Relaxed structures: Ni2GeSi

Biaxial strain was applied to Ni2GeSi in the (001) plane. Positive strain is tensile. Indices refer to the conventional cell of the ordered crystal (Pmc21). The atoms and the rest of the lattice relaxed, so that the only stress is the imposed one.

Ni2GeSi (Pmc21), -1.2% biaxial strain in the (001) plane, relaxed in PBEsol (VASP):
{"group": "Pmc2_1", "cell": {"a": 3.383, "b": 5.558, "c": 5.254}, "sites": [["Ge", "2b", 0.5, 0.162, 0.8182], ["Ni", "2a", 0, 0.0673, 0.5065], ["Ni", "2b", 0.5, 0.4393, 0.4896], ["Si", "2a", 0, 0.3397, 0.1857]]}

Ni2GeSi (Pmc21), +1.2% biaxial strain in the (001) plane, relaxed in PBEsol (VASP):
{"group": "Pmc2_1", "cell": {"a": 3.466, "b": 5.693, "c": 5.125}, "sites": [["Ge", "2b", 0.5, 0.1613, 0.8173], ["Ni", "2a", 0, 0.0633, 0.5053], ["Ni", "2b", 0.5, 0.4428, 0.4898], ["Si", "2a", 0, 0.3417, 0.1876]]}

Ni2GeSi (Pmc21), +2.4% biaxial strain in the (001) plane, relaxed in PBEsol (VASP):
{"group": "Pmc2_1", "cell": {"a": 3.507, "b": 5.761, "c": 5.074}, "sites": [["Ge", "2b", 0.5, 0.1611, 0.8161], ["Ni", "2a", 0, 0.0611, 0.5047], ["Ni", "2b", 0.5, 0.4449, 0.49], ["Si", "2a", 0, 0.3425, 0.1892]]}

Ni2GeSi (Pmc21), +2.4% biaxial strain in the (001) plane, other dimensions held, relaxed in PBEsol (VASP):
{"group": "Pmc2_1", "cell": {"a": 3.507, "b": 5.761, "c": 5.178}, "sites": [["Ge", "2b", 0.5, 0.1617, 0.815], ["Ni", "2a", 0, 0.0614, 0.5038], ["Ni", "2b", 0.5, 0.4449, 0.4912], ["Si", "2a", 0, 0.3414, 0.19]]}
